Relaxed structures from a DFT study of interstitial Ti in BN (P63/mmc)

They can include metastable forms and reference structures, such as a clean host or a free molecule. Learned potentials proposed many of the starting structures, and made any amorphous part.

A periodic cell (B48N48Ti, charge +1, net moment 3 μB), relaxed in HSE06:
97
Lattice="3.7508 -6.4965 6.5286 -7.5016 0 6.5286 -5.001 -8.662 0" pbc="T T T"
B -1.249 -5.053 1.646
B -2.487 -7.211 1.713
N -2.501 -5.775 1.68
B -3.748 -5.046 1.712
N -3.752 -3.608 1.672
N -1.25 -3.607 1.675
B -2.505 -2.892 1.708
B 0.001 -2.901 1.704
N -6.247 -7.941 1.798
N -3.754 -7.942 1.803
N -5.001 -5.758 1.776
N -2.513 -1.45 1.771
N 0.001 -1.439 1.799
B -3.722 -9.4 1.855
B -5 -7.186 1.856
B -1.277 -0.736 1.854
B -3.759 -12.263 4.846
B -8.744 -7.937 4.841
B -0.012 -5.771 4.836
N 1.235 -5.043 4.757
B -6.25 -3.618 4.833
B -4.989 -1.45 4.826
N -2.502 -11.551 4.875
N -5.004 -11.545 4.91
B -7.503 -10.107 4.922
B -5.002 -10.103 4.944
B -2.5 -10.104 4.922
N -8.755 -9.381 4.876
N -6.254 -9.383 4.942
N -3.749 -9.383 4.945
N -1.25 -9.383 4.919
B -6.25 -7.94 4.939
B -1.252 -7.939 4.912
N -7.499 -7.217 4.898
N -5.001 -7.217 4.946
N -2.5 -7.218 4.933
N 0 -7.216 4.86
B -7.502 -5.774 4.881
B -5 -5.773 4.93
B -2.504 -5.774 4.927
N -6.251 -5.055 4.896
N -1.255 -5.051 4.899
N -3.751 -5.05 4.931
B -3.751 -3.608 4.913
B -1.253 -3.608 4.915
N -5.004 -2.885 4.866
N -2.502 -2.886 4.928
B -3.751 -7.939 4.952
Ti 3.75 -6.496 6.527
N -6.25 -12.271 8.126
B -7.499 -11.549 8.139
B -5.002 -11.547 8.14
N -5.001 -10.106 8.123
B -6.249 -9.383 8.126
B -3.752 -9.383 8.124
N -6.253 -7.939 8.12
N -3.753 -7.939 8.108
B -7.5 -7.217 8.142
B -5.003 -7.217 8.101
B -2.503 -7.218 8.115
N -7.503 -5.773 8.134
N -5.002 -5.772 8.109
N -2.499 -5.774 8.111
B -6.253 -5.053 8.132
B -3.75 -5.053 8.11
B -1.25 -5.05 8.132
N -3.749 -3.611 8.144
B -3.763 -13.707 8.228
N -3.749 -12.271 8.188
B -2.504 -11.54 8.221
N -7.498 -10.106 8.154
N -2.501 -10.102 8.158
B -8.741 -9.385 8.217
B -1.252 -9.382 8.173
N -8.752 -7.94 8.194
N -1.253 -7.939 8.155
B -0.008 -7.219 8.213
N 0.002 -5.775 8.178
N -6.251 -3.607 8.179
B -4.994 -2.893 8.207
N -9.987 -10.113 8.296
B -7.477 -14.421 11.2
B -3.753 -7.97 11.198
B -5.031 -5.757 11.199
N -8.754 -13.717 11.255
N -6.24 -13.708 11.283
B -8.753 -12.255 11.35
B -6.248 -12.266 11.346
B -5.004 -10.11 11.342
N -3.751 -9.397 11.278
B -6.266 -7.946 11.341
N -5 -7.215 11.251
N -2.505 -7.216 11.255
N -7.502 -11.549 11.378
N -5.002 -11.548 11.382
B -7.505 -10.103 11.408
N -6.252 -9.383 11.374

A periodic cell (B48N48Ti, net moment 2 μB), relaxed in HSE06:
97
Lattice="3.7508 -6.4965 6.5286 -7.5016 0 6.5286 -5.001 -8.662 0" pbc="T T T"
N -2.502 -5.776 1.648
B -1.252 -5.052 1.624
N -1.251 -3.608 1.65
B -5.002 -7.191 1.707
B -2.492 -7.216 1.692
N -5.002 -5.744 1.714
B -3.755 -5.044 1.675
N -3.755 -3.604 1.655
B -2.507 -2.89 1.689
B 0.001 -2.894 1.676
B -3.722 -9.393 1.824
N -6.254 -7.946 1.788
N -3.747 -7.946 1.787
N -2.519 -1.453 1.755
N 0.001 -1.444 1.786
B -1.277 -0.73 1.818
B -8.744 -7.937 4.844
B -0.011 -5.769 4.836
N 1.23 -5.04 4.764
B -4.995 -1.445 4.835
B -3.759 -12.265 4.853
N -5.006 -11.546 4.911
N -2.503 -11.548 4.89
B -7.502 -10.104 4.918
B -5.004 -10.104 4.942
B -2.501 -10.104 4.929
N -8.752 -9.382 4.877
N -6.252 -9.382 4.945
N -3.752 -9.384 4.947
N -1.25 -9.381 4.929
B -6.249 -7.939 4.93
B -3.751 -7.94 4.942
B -1.254 -7.938 4.913
N -7.497 -7.22 4.898
N -4.998 -7.22 4.942
N -2.502 -7.215 4.926
N -0.003 -7.215 4.864
B -7.5 -5.777 4.886
B -5.002 -5.777 4.92
B -2.505 -5.771 4.917
N -6.251 -5.06 4.898
N -3.754 -5.052 4.919
N -1.257 -5.048 4.893
B -6.254 -3.619 4.856
B -3.755 -3.608 4.909
B -1.256 -3.605 4.909
N -5.004 -2.884 4.878
N -2.506 -2.884 4.923
Ti -12.497 -8.661 6.527
N -6.248 -12.273 8.131
B -7.497 -11.551 8.145
B -4.999 -11.548 8.145
N -4.999 -10.105 8.134
B -6.248 -9.386 8.137
B -3.75 -9.379 8.134
N -6.251 -7.942 8.128
N -3.755 -7.937 8.112
B -7.498 -7.218 8.14
B -5.003 -7.216 8.111
B -2.504 -7.218 8.124
N -7.503 -5.774 8.125
N -5 -5.772 8.107
N -2.502 -5.775 8.11
B -6.252 -5.054 8.125
B -3.748 -5.051 8.112
B -1.252 -5.053 8.136
N -3.748 -3.61 8.143
B -3.758 -13.712 8.219
N -3.751 -12.273 8.176
B -2.5 -11.539 8.198
N -7.497 -10.108 8.16
N -2.503 -10.098 8.155
B -8.742 -9.386 8.217
B -1.254 -9.38 8.168
N -8.749 -7.94 8.188
N -1.255 -7.937 8.157
B -0.008 -7.219 8.21
N -0.002 -5.775 8.178
N -6.25 -3.61 8.163
B -4.995 -2.891 8.2
N -9.982 -10.116 8.289
B -7.476 -14.427 11.236
B -5.03 -5.763 11.229
N -8.754 -13.712 11.268
N -6.234 -13.705 11.299
N -3.751 -9.412 11.34
B -3.751 -7.965 11.347
N -5.006 -7.21 11.266
N -2.499 -7.211 11.266
B -8.753 -12.262 11.378
B -6.246 -12.268 11.365
N -4.999 -11.553 11.399
N -7.501 -11.548 11.404
B -7.502 -10.103 11.43
B -4.998 -10.112 11.378
N -6.251 -9.381 11.405
B -6.261 -7.94 11.362

A periodic cell (B48N48Ti, charge -1, net moment 1 μB), relaxed in HSE06:
97
Lattice="3.7508 -6.4965 6.5286 -7.5016 0 6.5286 -5.001 -8.662 0" pbc="T T T"
N -2.502 -5.772 1.639
B -1.253 -5.051 1.616
N -3.758 -3.604 1.648
N -1.253 -3.609 1.639
B -3.729 -9.395 1.712
B -5.001 -7.193 1.716
B -2.5 -7.217 1.664
N -5.003 -5.742 1.712
B -3.757 -5.044 1.667
B -2.51 -2.885 1.667
B -0.001 -2.886 1.664
N -2.528 -1.457 1.711
B -1.27 -0.733 1.715
N -6.254 -7.937 1.778
N -3.747 -7.937 1.777
N 0.001 -1.447 1.779
N 1.219 -5.034 4.817
B -3.762 -12.267 4.872
N -5.011 -11.542 4.91
N -2.504 -11.547 4.897
B -7.505 -10.101 4.918
B -5.005 -10.102 4.928
B -2.503 -10.106 4.927
N -8.752 -9.381 4.893
N -6.253 -9.381 4.941
N -3.752 -9.382 4.947
N -1.25 -9.383 4.931
B -8.746 -7.933 4.866
B -6.25 -7.939 4.92
B -3.751 -7.941 4.934
B -1.25 -7.939 4.924
N -7.494 -7.217 4.9
N -4.999 -7.219 4.937
N -2.501 -7.217 4.929
N -0.004 -7.215 4.892
B -7.498 -5.777 4.889
B -5.001 -5.778 4.916
B -2.506 -5.772 4.917
B -0.01 -5.765 4.868
N -6.248 -5.06 4.899
N -3.754 -5.051 4.917
N -1.262 -5.048 4.9
B -6.254 -3.618 4.86
B -3.755 -3.606 4.908
B -1.257 -3.604 4.909
N -5.003 -2.887 4.882
N -2.506 -2.883 4.921
B -5.002 -1.442 4.856
Ti -7.499 0 6.527
N -6.247 -12.273 8.133
B -7.496 -11.552 8.144
B -4.997 -11.551 8.146
N -4.999 -10.106 8.137
B -6.247 -9.383 8.136
B -3.752 -9.379 8.138
N -6.252 -7.939 8.124
N -3.754 -7.937 8.117
B -7.503 -7.218 8.13
B -5.002 -7.216 8.119
B -2.504 -7.216 8.134
N -7.502 -5.774 8.122
N -5.002 -5.774 8.107
N -2.5 -5.774 8.113
B -3.749 -5.055 8.126
B -1.247 -5.055 8.136
B -6.251 -5.049 8.127
N -3.742 -3.615 8.144
B -3.75 -13.715 8.199
N -3.75 -12.269 8.172
B -2.499 -11.538 8.194
N -9.972 -10.123 8.236
N -7.49 -10.109 8.153
N -2.505 -10.096 8.155
B -8.743 -9.392 8.185
B -1.255 -9.38 8.165
N -8.75 -7.942 8.161
N -1.26 -7.939 8.155
B -0.007 -7.223 8.188
N 0 -5.776 8.161
N -6.249 -3.608 8.156
B -4.99 -2.89 8.181
B -7.482 -14.424 11.339
N -8.754 -13.71 11.275
N -6.225 -13.699 11.343
N -3.75 -9.414 11.342
B -3.751 -7.963 11.337
N -5.005 -7.22 11.276
N -2.498 -7.22 11.275
B -5.024 -5.762 11.342
B -8.754 -12.271 11.39
B -6.243 -12.27 11.387
N -4.995 -11.552 11.405
N -7.501 -11.548 11.415
B -7.499 -10.106 11.438
B -4.997 -10.113 11.387
N -6.25 -9.383 11.415
B -6.252 -7.938 11.389

A periodic cell (B48N48Ti, charge +4), relaxed in HSE06:
97
Lattice="3.7508 -6.4965 6.5286 -7.5016 0 6.5286 -5.001 -8.662 0" pbc="T T T"
N -3.771 -7.948 1.544
B -2.464 -7.201 1.547
N -2.498 -5.776 1.589
B -1.239 -5.061 1.6
N -1.246 -3.61 1.632
B 0.005 -2.932 1.621
N -0.003 -1.421 1.638
N -6.232 -7.95 1.707
B -3.731 -5.04 1.671
N -3.743 -3.607 1.673
B -2.499 -2.909 1.698
B -3.692 -9.401 1.755
B -4.975 -7.158 1.83
N -4.994 -5.762 1.752
N -2.5 -1.444 1.787
B -1.289 -0.758 1.955
N -6.249 -9.38 4.836
N 0.001 -7.216 4.849
B -0.026 -5.776 4.82
N 1.248 -5.047 4.755
B -3.756 -12.243 4.851
N -4.997 -11.545 4.873
N -2.499 -11.546 4.907
B -7.494 -10.111 4.91
B -4.997 -10.101 4.883
B -2.501 -10.092 4.904
N -8.752 -9.384 4.936
N -3.749 -9.38 4.871
N -1.25 -9.381 4.903
B -8.732 -7.942 4.88
B -6.246 -7.935 4.881
B -3.747 -7.936 4.893
B -1.262 -7.94 4.884
N -7.499 -7.216 4.868
N -4.997 -7.217 4.866
N -2.499 -7.216 4.89
B -7.497 -5.774 4.863
B -4.993 -5.774 4.9
B -2.502 -5.774 4.901
N -6.247 -5.053 4.878
N -3.748 -5.052 4.916
N -1.248 -5.051 4.878
B -6.232 -3.627 4.862
B -3.739 -3.615 4.931
B -1.249 -3.608 4.892
N -4.999 -2.886 4.938
N -2.496 -2.886 4.916
B -4.966 -1.465 4.974
Ti 3.457 -6.539 6.528
N -7.496 -10.104 8.146
N -4.997 -10.104 8.149
B -6.246 -9.382 8.137
N -8.752 -7.94 8.099
N -6.248 -7.939 8.143
B -7.491 -7.218 8.115
N -7.499 -5.776 8.118
B -6.25 -5.061 8.148
B -3.793 -13.685 8.207
N -6.25 -12.269 8.158
N -3.746 -12.269 8.183
B -7.499 -11.546 8.159
B -5.009 -11.54 8.157
B -2.507 -11.531 8.227
N -9.989 -10.108 8.23
N -2.496 -10.103 8.196
B -8.727 -9.381 8.158
B -3.752 -9.382 8.168
B -1.249 -9.382 8.208
N -3.749 -7.939 8.199
N -1.248 -7.938 8.213
B -5 -7.22 8.161
B -2.503 -7.214 8.184
B -0.023 -7.21 8.246
N -5 -5.774 8.208
N -2.499 -5.773 8.2
N 0.002 -5.773 8.201
B -3.748 -5.052 8.175
B -1.259 -5.042 8.177
N -6.25 -3.607 8.153
N -3.749 -3.611 8.18
B -4.988 -2.9 8.19
B -5.041 -5.728 11.124
B -3.725 -7.998 11.191
B -7.451 -14.416 11.315
B -5.011 -10.119 11.337
N -3.746 -9.393 11.29
N -4.983 -7.206 11.322
N -8.758 -13.735 11.449
N -6.242 -13.71 11.356
B -6.247 -12.258 11.384
N -7.503 -11.549 11.433
N -5.002 -11.547 11.379
B -7.513 -10.1 11.412
N -6.25 -9.382 11.374
B -6.297 -7.964 11.351
B -8.753 -12.227 11.453
N -2.523 -7.212 11.502

A periodic cell (B48N48Ti, charge -2), relaxed in HSE06:
97
Lattice="3.7508 -6.4965 6.5286 -7.5016 0 6.5286 -5.001 -8.662 0" pbc="T T T"
B -3.728 -9.401 1.523
N -2.505 -5.774 1.648
B -1.258 -5.051 1.622
B -0.002 -2.874 1.65
B -4.999 -7.191 1.69
B -2.518 -7.226 1.662
N -5.003 -5.735 1.726
B -3.758 -5.041 1.673
N -3.755 -3.599 1.656
N -1.254 -3.61 1.652
B -2.506 -2.879 1.684
N -6.256 -7.937 1.845
N -3.759 -7.94 1.784
N -2.518 -1.451 1.763
N -0.005 -1.444 1.811
B -1.251 -0.726 1.865
B -0.003 -5.767 4.847
N 1.228 -5.039 4.763
B -6.255 -3.615 4.846
B -3.759 -12.271 4.858
N -5.009 -11.543 4.916
N -2.505 -11.549 4.889
B -7.513 -10.097 4.947
B -5.005 -10.101 4.936
B -2.5 -10.108 4.913
N -8.761 -9.378 4.931
N -3.752 -9.384 4.941
N -1.249 -9.383 4.924
B -8.748 -7.927 4.892
B -6.247 -7.938 4.929
B -3.749 -7.942 4.913
B -1.245 -7.937 4.91
N -7.489 -7.216 4.909
N -4.996 -7.218 4.936
N -2.499 -7.216 4.913
N -0.002 -7.214 4.877
B -7.495 -5.776 4.894
B -4.999 -5.777 4.916
B -2.503 -5.772 4.911
N -6.244 -5.059 4.898
N -3.751 -5.049 4.914
N -1.258 -5.046 4.899
B -3.759 -3.602 4.912
B -1.256 -3.602 4.914
N -5.005 -2.884 4.882
N -2.507 -2.881 4.936
B -5.021 -1.433 4.88
N -6.256 -9.382 4.966
Ti 3.659 -6.514 6.52
N -6.241 -12.276 8.146
N -4.996 -10.105 8.138
B -6.246 -9.386 8.144
B -3.75 -9.375 8.129
N -6.255 -7.941 8.119
N -3.757 -7.935 8.11
B -7.511 -7.221 8.126
B -5.006 -7.215 8.107
N -7.505 -5.775 8.112
N -5.004 -5.773 8.084
N -2.497 -5.776 8.123
B -3.746 -5.059 8.129
B -6.254 -5.046 8.103
N -6.248 -3.606 8.126
B -3.74 -13.718 8.21
N -3.744 -12.266 8.175
B -7.491 -11.557 8.158
B -4.991 -11.552 8.155
B -2.496 -11.533 8.203
N -9.963 -10.131 8.202
N -7.486 -10.114 8.17
N -2.504 -10.09 8.154
B -8.746 -9.399 8.182
B -1.252 -9.375 8.167
N -8.756 -7.945 8.157
N -1.256 -7.936 8.166
B -2.503 -7.217 8.15
B 0 -7.222 8.218
N 0.001 -5.777 8.192
B -1.244 -5.059 8.156
N -3.736 -3.621 8.152
B -4.985 -2.889 8.168
N -8.762 -13.717 11.242
N -5.009 -7.221 11.179
N -2.514 -7.217 11.243
B -5.006 -5.765 11.181
N -3.749 -9.412 11.297
B -3.747 -7.957 11.262
N -6.218 -13.695 11.393
B -8.755 -12.285 11.409
B -6.238 -12.275 11.411
N -7.499 -11.554 11.443
N -4.989 -11.55 11.406
B -7.496 -10.112 11.442
B -4.994 -10.113 11.369
N -6.248 -9.389 11.41
B -6.241 -7.937 11.382
B -7.484 -14.422 11.518

A periodic cell (B48N48Ti), relaxed in HSE06:
97
Lattice="3.7508 -6.4965 6.5286 -7.5016 0 6.5286 -5.001 -8.662 0" pbc="T T T"
N -2.501 -5.773 1.643
B -1.25 -5.052 1.628
N -3.755 -3.606 1.646
N -1.252 -3.609 1.644
B -3.725 -9.397 1.707
N -6.256 -7.936 1.738
N -3.747 -7.936 1.737
B -5.002 -7.188 1.71
B -2.489 -7.212 1.665
N -5.002 -5.747 1.688
B -3.754 -5.044 1.659
B -2.509 -2.887 1.66
B 0.001 -2.899 1.665
N -2.523 -1.454 1.689
N 0.001 -1.449 1.739
B -1.274 -0.734 1.71
N 1.225 -5.037 4.838
B -3.764 -12.265 4.876
N -5.009 -11.541 4.901
N -2.505 -11.548 4.888
B -7.503 -10.104 4.909
B -5.004 -10.1 4.919
B -2.502 -10.104 4.912
N -8.752 -9.38 4.888
N -6.253 -9.383 4.922
N -3.75 -9.382 4.925
N -1.252 -9.381 4.914
B -8.743 -7.933 4.874
B -6.248 -7.941 4.916
B -3.752 -7.94 4.924
B -1.253 -7.938 4.909
N -7.493 -7.217 4.896
N -4.999 -7.218 4.921
N -2.502 -7.218 4.916
N -0.003 -7.215 4.886
B -7.5 -5.776 4.89
B -5 -5.776 4.91
B -2.506 -5.773 4.91
B -0.012 -5.766 4.873
N -6.249 -5.06 4.896
N -3.753 -5.051 4.91
N -1.26 -5.049 4.898
B -6.252 -3.62 4.87
B -3.752 -3.608 4.903
B -1.255 -3.606 4.904
N -5.003 -2.889 4.881
N -2.503 -2.885 4.911
B -4.991 -1.449 4.859
Ti 3.742 -6.495 6.527
N -6.248 -12.271 8.143
B -7.497 -11.551 8.149
N -4.998 -10.104 8.144
B -6.248 -9.385 8.143
B -3.751 -9.379 8.145
N -6.251 -7.941 8.138
N -3.756 -7.937 8.133
B -7.499 -7.218 8.144
B -5.003 -7.215 8.13
B -2.506 -7.218 8.139
N -7.502 -5.775 8.14
N -5 -5.773 8.129
N -2.499 -5.776 8.132
B -6.251 -5.053 8.142
B -3.747 -5.055 8.135
B -1.251 -5.052 8.146
B -3.762 -13.707 8.196
N -3.75 -12.268 8.173
B -5 -11.547 8.152
B -2.5 -11.537 8.184
N -9.978 -10.12 8.214
N -7.494 -10.108 8.155
N -2.503 -10.098 8.158
B -8.742 -9.39 8.179
B -1.253 -9.38 8.164
N -8.749 -7.942 8.166
N -1.258 -7.938 8.159
B -0.009 -7.223 8.181
N -0.002 -5.776 8.167
N -6.248 -3.61 8.165
N -3.744 -3.615 8.152
B -4.99 -2.892 8.177
B -7.478 -14.422 11.345
N -8.753 -13.708 11.314
B -3.751 -7.968 11.344
N -5.006 -7.22 11.316
N -2.497 -7.221 11.315
B -5.028 -5.759 11.344
N -6.229 -13.703 11.365
B -8.753 -12.257 11.388
B -6.243 -12.269 11.395
N -7.5 -11.548 11.41
N -4.998 -11.549 11.408
B -7.505 -10.104 11.425
B -4.999 -10.112 11.395
N -6.253 -9.385 11.41
N -3.75 -9.409 11.365
B -6.264 -7.945 11.388

A periodic cell (B48N48Ti, charge +3, net moment 1 μB), relaxed in DD-RSH-CAM:
97
Lattice="3.7508 -6.4965 6.5286 -7.5016 0 6.5286 -5.001 -8.662 0" pbc="T T T"
B -1.242 -5.056 1.636
N -6.24 -7.948 1.718
N -3.766 -7.95 1.687
B -2.467 -7.201 1.654
N -2.499 -5.776 1.652
B -3.74 -5.042 1.704
N -3.749 -3.609 1.682
N -1.248 -3.607 1.657
B -2.505 -2.899 1.709
B 0.002 -2.922 1.653
N 0 -1.424 1.684
N -5 -5.764 1.774
N -2.511 -1.448 1.784
B -3.7 -9.411 1.879
B -5.004 -7.164 1.877
B -1.299 -0.744 1.88
N 1.241 -5.046 4.742
B -3.761 -12.254 4.832
B -8.735 -7.941 4.837
B -0.022 -5.773 4.826
B -6.242 -3.622 4.833
N -5.001 -11.545 4.874
N -2.502 -11.549 4.872
B -7.496 -10.113 4.902
B -5.002 -10.102 4.902
B -2.502 -10.098 4.898
N -8.751 -9.382 4.881
N -6.252 -9.382 4.88
N -3.751 -9.382 4.882
N -1.253 -9.381 4.899
B -6.249 -7.939 4.901
B -3.751 -7.937 4.909
B -1.26 -7.94 4.893
N -7.5 -7.218 4.869
N -5.001 -7.217 4.887
N -2.502 -7.218 4.9
N -0.001 -7.215 4.863
B -7.501 -5.774 4.862
B -5 -5.772 4.903
B -2.505 -5.775 4.905
N -6.253 -5.052 4.875
N -3.752 -5.052 4.913
N -1.254 -5.053 4.88
B -3.744 -3.614 4.908
B -1.251 -3.609 4.891
N -5.002 -2.887 4.882
N -2.499 -2.889 4.91
B -4.967 -1.464 4.866
Ti 3.738 -6.496 6.523
N -5 -10.105 8.149
B -6.247 -9.382 8.146
N -6.251 -7.939 8.148
B -7.493 -7.215 8.146
B -5.003 -7.22 8.146
N -7.501 -5.773 8.143
B -3.782 -13.694 8.203
N -6.252 -12.27 8.154
N -3.751 -12.271 8.19
B -7.499 -11.547 8.16
B -5.008 -11.543 8.159
B -2.511 -11.534 8.228
N -7.499 -10.104 8.163
N -2.501 -10.104 8.187
B -8.73 -9.381 8.209
B -3.754 -9.383 8.158
B -1.252 -9.383 8.199
N -8.752 -7.939 8.167
N -3.752 -7.938 8.174
N -1.253 -7.94 8.196
B -2.503 -7.217 8.162
B -0.018 -7.216 8.234
N -5.001 -5.774 8.177
N -2.501 -5.774 8.178
N 0.002 -5.774 8.194
B -6.251 -5.059 8.152
B -3.75 -5.053 8.154
B -1.255 -5.046 8.164
N -6.252 -3.607 8.174
N -3.75 -3.61 8.175
B -4.992 -2.903 8.211
N -9.992 -10.111 8.291
B -7.455 -14.414 11.181
B -3.748 -7.991 11.174
B -5.05 -5.745 11.162
N -6.244 -13.71 11.289
B -5.012 -10.114 11.344
N -3.752 -9.391 11.279
N -2.511 -7.212 11.345
N -8.754 -13.729 11.364
B -6.248 -12.258 11.351
B -8.754 -12.231 11.395
N -7.504 -11.548 11.394
N -5.004 -11.546 11.374
B -7.512 -10.099 11.404
N -6.254 -9.382 11.385
B -6.289 -7.957 11.385
N -4.991 -7.208 11.355

A periodic cell (B48N48Ti, charge +2, net moment 2 μB), relaxed in DD-RSH-CAM:
97
Lattice="3.7508 -6.4965 6.5286 -7.5016 0 6.5286 -5.001 -8.662 0" pbc="T T T"
B -2.477 -7.206 1.711
N -2.499 -5.775 1.684
B -1.245 -5.054 1.654
B -3.744 -5.045 1.717
N -3.75 -3.609 1.68
N -1.249 -3.608 1.68
B -2.504 -2.896 1.715
B 0.001 -2.911 1.704
N -6.244 -7.943 1.77
N -3.757 -7.944 1.775
N -5.001 -5.764 1.778
N -2.51 -1.448 1.775
N 0.001 -1.434 1.769
B -3.712 -9.404 1.883
B -5 -7.177 1.888
B -1.286 -0.741 1.883
B -3.759 -12.259 4.839
B -8.741 -7.94 4.833
B -0.016 -5.774 4.832
N 1.238 -5.045 4.756
B -6.245 -3.618 4.828
B -4.98 -1.456 4.827
N -5.002 -11.546 4.895
N -2.501 -11.55 4.867
B -7.5 -10.11 4.909
B -5.002 -10.104 4.925
B -2.501 -10.101 4.907
N -8.754 -9.383 4.868
N -6.253 -9.383 4.913
N -3.75 -9.383 4.916
N -1.251 -9.383 4.908
B -6.251 -7.939 4.921
B -3.751 -7.938 4.934
B -1.256 -7.94 4.903
N -7.501 -7.217 4.883
N -5.001 -7.217 4.919
N -2.501 -7.218 4.921
N 0 -7.217 4.857
B -7.502 -5.773 4.869
B -5 -5.772 4.917
B -2.504 -5.775 4.92
N -6.252 -5.052 4.884
N -3.751 -5.051 4.923
N -1.253 -5.052 4.894
B -3.747 -3.611 4.907
B -1.252 -3.609 4.906
N -5.002 -2.885 4.864
N -2.501 -2.887 4.918
Ti 3.75 -6.495 6.527
N -6.252 -12.27 8.136
B -7.5 -11.547 8.147
B -5.006 -11.545 8.147
N -5.001 -10.105 8.131
B -6.249 -9.383 8.134
B -3.752 -9.384 8.137
N -6.251 -7.939 8.132
N -3.752 -7.939 8.135
B -5.002 -7.218 8.119
B -2.502 -7.218 8.133
N -7.502 -5.774 8.146
N -5.002 -5.773 8.138
N -2.501 -5.774 8.141
B -6.252 -5.056 8.146
B -3.751 -5.052 8.129
B -1.254 -5.047 8.146
B -3.773 -13.701 8.228
N -3.751 -12.271 8.191
B -2.507 -11.539 8.226
N -7.5 -10.104 8.159
N -2.501 -10.105 8.17
B -8.737 -9.382 8.22
B -1.252 -9.383 8.185
N -8.752 -7.939 8.196
N -1.252 -7.939 8.172
B -7.496 -7.216 8.15
B -0.012 -7.216 8.222
N 0.001 -5.774 8.187
N -6.252 -3.607 8.187
N -3.751 -3.61 8.158
B -4.995 -2.897 8.214
N -9.991 -10.111 8.297
B -7.467 -14.415 11.171
B -3.753 -7.98 11.165
B -5.041 -5.752 11.17
N -8.754 -13.723 11.284
N -6.243 -13.709 11.279
B -6.249 -12.261 11.339
B -8.754 -12.245 11.35
B -5.009 -10.111 11.336
N -3.751 -9.392 11.276
B -6.276 -7.951 11.341
N -4.996 -7.212 11.278
N -2.509 -7.213 11.284
N -7.504 -11.549 11.374
N -5.003 -11.547 11.373
B -7.508 -10.102 11.399
N -6.253 -9.382 11.369

A periodic cell (B48N48Ti, charge +1, net moment 3 μB), relaxed in DD-RSH-CAM:
97
Lattice="3.7508 -6.4965 6.5286 -7.5016 0 6.5286 -5.001 -8.662 0" pbc="T T T"
B -2.487 -7.211 1.716
N -2.501 -5.775 1.687
B -1.248 -5.053 1.655
B -3.748 -5.046 1.714
N -3.752 -3.608 1.676
N -1.25 -3.607 1.683
B -2.505 -2.892 1.711
B 0.001 -2.901 1.709
B -3.722 -9.399 1.848
N -6.247 -7.941 1.793
N -3.754 -7.942 1.796
B -5 -7.186 1.849
N -5.001 -5.76 1.772
N -2.512 -1.45 1.767
N 0.001 -1.439 1.793
B -1.276 -0.736 1.848
B -3.759 -12.263 4.844
B -8.744 -7.937 4.838
B -0.012 -5.771 4.837
N 1.236 -5.044 4.763
B -6.25 -3.618 4.831
B -4.989 -1.451 4.821
N -2.502 -11.551 4.867
N -5.004 -11.544 4.904
B -7.504 -10.107 4.913
B -5.002 -10.102 4.935
B -2.5 -10.105 4.911
N -8.755 -9.381 4.868
N -6.254 -9.384 4.932
N -3.749 -9.383 4.934
N -1.251 -9.382 4.909
B -6.25 -7.94 4.93
B -3.751 -7.939 4.944
B -1.252 -7.939 4.905
N -7.499 -7.217 4.892
N -5.001 -7.217 4.937
N -2.5 -7.219 4.928
N 0 -7.215 4.855
B -7.503 -5.774 4.876
B -4.999 -5.773 4.924
B -2.504 -5.775 4.924
N -6.252 -5.055 4.891
N -1.255 -5.051 4.897
N -3.751 -5.05 4.926
B -3.751 -3.608 4.908
B -1.252 -3.608 4.911
N -5.004 -2.886 4.861
N -2.502 -2.886 4.921
Ti 3.75 -6.496 6.527
N -6.25 -12.27 8.133
B -7.5 -11.549 8.143
B -5.002 -11.547 8.146
N -5.001 -10.105 8.127
B -6.249 -9.383 8.13
B -3.752 -9.383 8.13
N -6.252 -7.939 8.126
N -3.753 -7.939 8.117
B -7.5 -7.217 8.149
B -5.003 -7.216 8.11
B -2.503 -7.218 8.123
N -7.504 -5.773 8.145
N -5.002 -5.772 8.12
N -2.499 -5.774 8.122
B -6.253 -5.053 8.142
B -3.75 -5.053 8.119
B -1.251 -5.049 8.141
N -3.749 -3.611 8.149
B -3.763 -13.707 8.232
N -3.75 -12.271 8.193
B -2.504 -11.54 8.222
N -7.499 -10.106 8.156
N -2.501 -10.103 8.163
B -8.741 -9.385 8.217
B -1.252 -9.382 8.178
N -8.752 -7.94 8.198
N -1.253 -7.938 8.162
B -0.007 -7.219 8.216
N 0.001 -5.775 8.186
N -6.251 -3.607 8.187
B -4.995 -2.893 8.209
N -9.988 -10.113 8.29
B -7.478 -14.421 11.205
B -3.753 -7.969 11.204
B -5.03 -5.758 11.205
N -8.754 -13.717 11.26
N -6.241 -13.708 11.287
B -8.753 -12.254 11.345
B -6.248 -12.266 11.343
B -5.004 -10.11 11.339
N -3.751 -9.396 11.282
B -6.267 -7.947 11.338
N -5 -7.215 11.257
N -2.505 -7.216 11.261
N -7.502 -11.548 11.37
N -5.002 -11.547 11.377
B -7.506 -10.103 11.398
N -6.252 -9.383 11.367
